Hexagonal Y2Co12Ge7 from first principles

The starting structure is that of Y2Ni12As7 (P-6), with Ni replaced by Co, and As replaced by Ge.

VASP relaxed the atoms and the lattice in PBE, with PBE PAW potentials (Co, Ge_d, Y_sv), a 520 eV cutoff, Gaussian smearing of 0.1 eV and 3×3×7 k-points along the computed cell's own vectors. The spins are collinear and spin–orbit coupling is left out, so no moment has an orbital part. An atom's moment is the part within a sphere round it, so the atoms' moments needn't add up to the cell's. In a test, such moments on V to Ni lay typically 0.2 to 0.4 μB from measured ordered moments.

Computing times, on virtual CPUs of a shared Intel Xeon server
Method | k-points | Work | Runs | Total CPU time
PBE (VASP) | 3×3×7 | 1 cell of 21 atoms, relaxed | 3 | 3.9 h
A total includes any relaxation, mostly from another method's geometry, and further runs for band edges, spin states, other properties or references, whose cells and meshes can differ.

The PBE formation energy is against the pure elements, each relaxed by the same method, and has no fitted corrections. In a test on known compounds, such values lay typically 0.05 eV per atom from measured enthalpies, and over 0.18 in one case of ten. It doesn't show whether the crystal is stable against other compounds.

Property | Method and value
Net spin moment of the 21-atom cell | PBE gives 3.06 μB
Formation energy | PBE gives −0.333 eV/atom
Volume | PBE gives 13.52 Å³ per atom

In PBE the state given has parallel spins, and no gap or one of under 0.1 eV. Its spins started with sizes of 2.5 μB on Co. The crystal was first relaxed from a start with parallel spins, and one other pattern of signs was then tried at that geometry. That ended with much the same moments as the first. An order that wasn't tried may lie lower. The relaxation kept the symmetry of the atoms and their starting spins. Any distortions of under 0.02 Å were then averaged out.

The crystal is hexagonal (P-6). Its 21-atom cell in extended XYZ format, in Å:
21
Lattice="9.3377 0 0 -4.6688 8.0867 0 0 0 3.7612" pbc="T T T"
Co -2.372 4.959 0
Co 0.811 7.661 0
Co 1.56 3.553 0
Co 2.014 1.044 0
Co 4.566 5.821 0
Co 7.427 1.222 0
Co 3.763 0.414 1.881
Co 3.146 4.621 1.881
Co 7.097 3.052 1.881
Co -3.2 7.177 1.881
Co 3.147 7.269 1.881
Co 0.053 1.727 1.881
Ge -1.501 7.134 0
Ge 2.26 5.819 0
Ge -0.759 3.22 0
Ge 2.38 2.385 1.881
Ge 5.544 4.833 1.881
Ge 6.083 0.869 1.881
Ge 0 0 0
Y 4.669 2.696 0
Y 0 5.391 1.881

Spin moments in μB, in the same order of atoms:
PBE: 0.16 0.16 0.16 0.27 0.27 0.27 0.04 0.04 0.04 0.70 0.70 0.70 −0.02 −0.02 −0.02 −0.02 −0.02 −0.02 −0.04 −0.05 −0.05